Relaxed structures: PbS

In PbS, one S atom in 16 was replaced by P, As or Se. All runs used one cell of 32 atoms, in which the atoms and the lattice relaxed.

PbS (Fm-3m), relaxed in LDA (CP2K):
{"group": "Fm-3m", "cell": {"a": 5.796}, "sites": [["Pb", "4b", 0, 0, 0.5], ["S", "4a", 0, 0, 0]]}

P substituting for S in PbS (Fm-3m), 1 in 16, relaxed in PBE (VASP):
{"group": "Im-3m", "cell": {"a": 11.979}, "sites": [["P", "2a", 0, 0, 0], ["Pb", "8c", 0.25, 0.25, 0.25], ["Pb", "12d", 0, 0.25, 0.5], ["Pb", "12e", 0, 0, 0.244], ["S", "6b", 0, 0, 0.5], ["S", "24h", 0, 0.2503, 0.2503]]}

P substituting for S in PbS (Fm-3m), 1 in 16, relaxed in r2SCAN (VASP):
{"group": "Im-3m", "cell": {"a": 11.879}, "sites": [["P", "2a", 0, 0, 0], ["Pb", "8c", 0.25, 0.25, 0.25], ["Pb", "12d", 0, 0.25, 0.5], ["Pb", "12e", 0, 0, 0.2444], ["S", "6b", 0, 0, 0.5], ["S", "24h", 0, 0.2503, 0.2503]]}

P substituting for S in PbS (Fm-3m), 1 in 16, relaxed in LDA (CP2K):
{"group": "Im-3m", "cell": {"a": 11.581}, "sites": [["P", "2a", 0, 0, 0], ["Pb", "8c", 0.25, 0.25, 0.25], ["Pb", "12d", 0, 0.25, 0.5], ["Pb", "12e", 0, 0, 0.2443], ["S", "6b", 0, 0, 0.5], ["S", "24h", 0, 0.2503, 0.2503]]}

As substituting for S in PbS (Fm-3m), 1 in 16, relaxed in PBE (VASP):
{"group": "Im-3m", "cell": {"a": 12.003}, "sites": [["As", "2a", 0, 0, 0], ["Pb", "8c", 0.25, 0.25, 0.25], ["Pb", "12d", 0, 0.25, 0.5], ["Pb", "12e", 0, 0, 0.2478], ["S", "6b", 0, 0, 0.5], ["S", "24h", 0, 0.2506, 0.2506]]}

As substituting for S in PbS (Fm-3m), 1 in 16, relaxed in r2SCAN (VASP):
{"group": "Im-3m", "cell": {"a": 11.9}, "sites": [["As", "2a", 0, 0, 0], ["Pb", "8c", 0.25, 0.25, 0.25], ["Pb", "12d", 0, 0.25, 0.5], ["Pb", "12e", 0, 0, 0.2478], ["S", "6b", 0, 0, 0.5], ["S", "24h", 0, 0.2506, 0.2506]]}

As substituting for S in PbS (Fm-3m), 1 in 16, relaxed in LDA (CP2K):
{"group": "Im-3m", "cell": {"a": 11.606}, "sites": [["As", "2a", 0, 0, 0], ["Pb", "8c", 0.25, 0.25, 0.25], ["Pb", "12d", 0, 0.25, 0.5], ["Pb", "12e", 0, 0, 0.2475], ["S", "6b", 0, 0, 0.5], ["S", "24h", 0, 0.2506, 0.2506]]}

Se substituting for S in PbS (Fm-3m), 1 in 16, relaxed in PBE (VASP):
{"group": "Im-3m", "cell": {"a": 12.053}, "sites": [["Pb", "8c", 0.25, 0.25, 0.25], ["Pb", "12d", 0, 0.25, 0.5], ["Pb", "12e", 0, 0, 0.2538], ["S", "6b", 0, 0, 0.5], ["S", "24h", 0, 0.2503, 0.2503], ["Se", "2a", 0, 0, 0]]}

Se substituting for S in PbS (Fm-3m), 1 in 16, relaxed in LDA (CP2K):
{"group": "Im-3m", "cell": {"a": 11.622}, "sites": [["Pb", "8c", 0.25, 0.25, 0.25], ["Pb", "12d", 0, 0.25, 0.5], ["Pb", "12e", 0, 0, 0.2537], ["S", "6b", 0, 0, 0.5], ["S", "24h", 0, 0.2502, 0.2502], ["Se", "2a", 0, 0, 0]]}
